Trigonal AlAgSeS from first principles

AlAgSeS was modelled from YAgS2 (P3m1) by making a 3 + 3 superlattice of S and Se (0001) planes (on the ordered crystal's own axes), then replacing Y by Al.

How was it computed?
Structure relaxed by HSE06 in our DFT code. Relaxed separately: r2SCAN (our DFT code).

Computing times, on virtual CPUs of a shared AMD EPYC server
Method | k-points | One run
HSE06 (our DFT code) | 4×4×1 | 73 s on 1 CPU
r2SCAN (our DFT code) | 8×8×2 | 74 s on 1 CPU
rMS-RPBEl (VASP) | 8×8×2 | not given
r2SCAN+SOC (our DFT code) | 8×8×2 | 75 s on 2 CPUs
One run is the wall time to compute the 12-atom cell from scratch, at fixed geometry with those k-points, plus any analysis of its bands, orbitals and charges, which differs between methods. Semilocal runs correct the energies, forces and stresses of HSE06 (our DFT code) for a coarse k-mesh, and a single run's time leaves them out.

A machine-learned potential finds that this structure, once disturbed, distorts and gains at least 12 meV per atom. The formation energy's elemental references include the S8 molecule. The HSE06 k-mesh is coarse, which can put its gap about 0.05 eV off.

Where are the atoms?
{"space_group": "P3m1 (No. 156)", "abc_angstrom": [3.623, 3.623, 20.999], "angles": [90, 90, 120], "sites": [["Se", "1a", 0, 0, 0.1975], ["Se", "1a", 0, 0, 0.5426], ["S", "1a", 0, 0, 0.8691], ["S", "1c", 0.6667, 0.3333, 0.0684], ["Se", "1c", 0.6667, 0.3333, 0.4072], ["S", "1c", 0.6667, 0.3333, 0.7467], ["Al", "1b", 0.3333, 0.6667, 0.1335], ["Al", "1b", 0.3333, 0.6667, 0.4786], ["Al", "1b", 0.3333, 0.6667, 0.812], ["Ag", "1a", 0, 0, 0.9854], ["Ag", "1a", 0, 0, 0.3188], ["Ag", "1a", 0, 0, 0.6639]]}

What is known of its stability?
At 0 K, HSE06 finds no imaginary vibration at the zone centre, though PBEsol in our DFT code finds a vibration that is very soft or unstable.

What does the calculation predict?
Property | HSE06 | r2SCAN
Band gap (eV) | 1.89 | 1.49
Formation energy (eV/atom) | −0.735 | −0.734
Volume per atom (Å³) | 19.90 | 19.85
Harmonic-mean electron mass (m_e) | n/a | 0.172

Local-orbital LDA in the program CP2K disagrees on the band gap, giving 0.90 eV. PBEsol in our DFT code disagrees on the band gap, giving 0.95 eV.